Computed properties of Ta5Al (C2/m)

This crystal was modelled from Cr5Al (C2/m) by replacing Cr by Ta.

Our DFT code relaxed the cell in r2SCAN, with our DFT code's soft PAW datasets, plane waves to 500 eV, Gaussian smearing of 0.1 eV. A copy was also relaxed with the hybrid HSE06 (our DFT code), PBEsol (our DFT code) and the machine-learned potential PET-OMat-S.

Computing times, on virtual CPUs of a shared AMD EPYC server
Method | k-points | One run
r2SCAN (our DFT code) | 13×13×7 | 2.5 min on 1 CPU
PBEsol (our DFT code) | 13×13×7 | 86 s on 1 CPU
SCAN (VASP) | 13×13×7 | not given
HSE06 (our DFT code) | 11×11×6 | 58 s on 8 CPUs
PET-OMat-S | n/a | under 1 s on 1 CPU
One run is the wall time to compute the 6-atom cell from scratch, at fixed geometry with those k-points, plus any analysis of its bands, orbitals and charges, which differs between methods.

HSE06 tends to make a metal's bands too wide and its moments too large, so a GGA is often nearer to measurement. The density of states is a broadened average over interpolated bands, and can be 20% or more from the value at the Fermi level itself.

The crystal is monoclinic (C2/m). Its primitive cell in POSCAR format:
Ta5Al
1.0
5.1743 -1.74 0.1273
5.1743 1.74 0.1273
-1.9626 0 5.8684
Al Ta
1 5
Direct
0 0 0.5
0 0 0
0.3343 0.3343 0.6676
0.6657 0.6657 0.3324
0.3348 0.3348 0.1708
0.6652 0.6652 0.8292

Property | r2SCAN | HSE06 | PBEsol | PET-OMat-S
Formation energy (eV/atom) | −0.071 | −0.108 | −0.036 | −0.052
Volume per atom (Å³) | 17.76 | 17.83 | 17.42 | 18.02
Bulk modulus (GPa) | 188 | 189 | 190 | 168
Density of states at E_F (states/eV per atom) | 0.73 | 0.56 | 0.81 | n/a
Shear modulus (GPa) | 63 | 72 | 60 | 51
Debye temperature from elasticity (K) | 268 | 285 | 260 | 241
Highest phonon at Γ (cm⁻¹) | n/a | n/a | 309 | 294

It has no band gap in r2SCAN, and the states at the Fermi level are mainly Ta d. It has none in HSE06 either.

At 0 K, PBEsol finds no imaginary vibration at the zone centre.